Relaxed structures: Pb2ZrTiO6

The crystal structure of Pb2ZrTiO6 was changed from Cm to P4mm or R3m. The composition was held, and the atoms and the lattice relaxed within each structure's symmetry.

Pb2ZrTiO6 (Cm), relaxed in BLYP (SIESTA):
{"group": "Cm", "cell": {"a": 6.178, "b": 5.945, "c": 8.106, "beta": 90.02}, "sites": [["O", "2a", 0.0406, 0.5, 0.9904], ["O", "2a", 0.0407, 0.5, 0.5152], ["O", "4b", 0.2793, 0.2607, 0.2529], ["O", "4b", 0.2874, 0.2452, 0.7528], ["Pb", "2a", 0.4397, 0.5, 0.994], ["Pb", "2a", 0.4399, 0.5, 0.512], ["Ti", "2a", 0.4677, 0, 0.7529], ["Zr", "2a", 0.4958, 0, 0.253]]}

Pb2ZrTiO6 (R3m), relaxed in BLYP (SIESTA):
{"group": "R3m", "cell": {"a": 5.856, "c": 14.611}, "sites": [["O", "9b", 0.0036, 0.5018, 0.2444], ["O", "9b", 0.1747, 0.3494, 0.0824], ["Pb", "3a", 0, 0, 0.2813], ["Pb", "3a", 0, 0, 0.7785], ["Ti", "3a", 0, 0, 0.5142], ["Zr", "3a", 0, 0, 0.0132]]}
